Tetragonal PdCuZn from first principles

PdCuZn was built from PdAuZn (I4mm) by replacing Au by Cu.

How was it computed?
We optimised the atoms and lattice with plane-wave r2SCAN in our DFT code, keeping the symmetry. We then ran RPA@r2SCAN (VASP) on the result. For comparison we relaxed it with the hybrid HSE06 (our DFT code) and PBEsol (our DFT code).

Computing times, on virtual CPUs of a shared AMD EPYC server
Method | k-points | One run
r2SCAN (our DFT code) | 13×13×13 | 51 s on 1 CPU
PBEsol (our DFT code) | 13×13×13 | 30 s on 1 CPU
r2SCAN-L (VASP) | 13×13×13 | not given
r2SCAN+rVV10 (our DFT code) | 13×13×13 | 30 s on 1 CPU
HSE06 (our DFT code) | 11×11×11 | 34 s on 6 CPUs
RPA@r2SCAN (VASP) | n/a | not given
One run is the wall time to compute the 3-atom cell from scratch, at fixed geometry with those k-points, plus any analysis of its bands, orbitals and charges, which differs between methods. The RPA's time for a cell covers about twenty starts of its program, on the primitive cell and several k-meshes, which count as one run.

The RPA's numerical error is about 5 meV per atom in a crystal with a clear gap and 15 in one without, or at times three times that, so it doesn't resolve smaller differences. The Fermi velocity is from interpolated bands, which at times puts it 10 to 20% too low. HSE06 tends to make a metal's bands too wide and its moments too large, so a GGA is often nearer to measurement. The density of states is a broadened average over interpolated bands, and can be 20% or more from the value at the Fermi level itself.

Where are the atoms?
{"space_group": "I4mm (No. 107)", "abc_angstrom": [2.918, 2.918, 9.281], "angles": [90, 90, 90], "sites": [["Zn", "2a", 0, 0, 0.3406], ["Pd", "2a", 0, 0, 0.0115], ["Cu", "2a", 0, 0, 0.6871]]}

What does the calculation predict?
Property | Method and value
Formation energy (eV/atom) | r2SCAN gives −0.295, HSE06 gives −0.382, PBEsol gives −0.284, RPA@r2SCAN gives −0.333
Volume per atom (Å³) | r2SCAN gives 13.17, HSE06 gives 13.58, PBEsol gives 12.97
Bulk modulus (GPa) | PBEsol gives 162
Density of states at E_F (states/eV per atom) | r2SCAN gives 0.33, HSE06 gives 0.30, PBEsol gives 0.34
Shear modulus (GPa) | PBEsol gives 43
Highest phonon at Γ (cm⁻¹) | r2SCAN gives 205, HSE06 gives 190, PBEsol gives 211
Mean Fermi velocity (10⁵ m/s) | r2SCAN gives 7.6, HSE06 gives 9.1, PBEsol gives 7.3

It has no band gap in r2SCAN. It has none in HSE06 either.

What is known of its stability?
At 0 K, r2SCAN finds no imaginary vibration at the zone centre, though HSE06 finds it unstable against strain.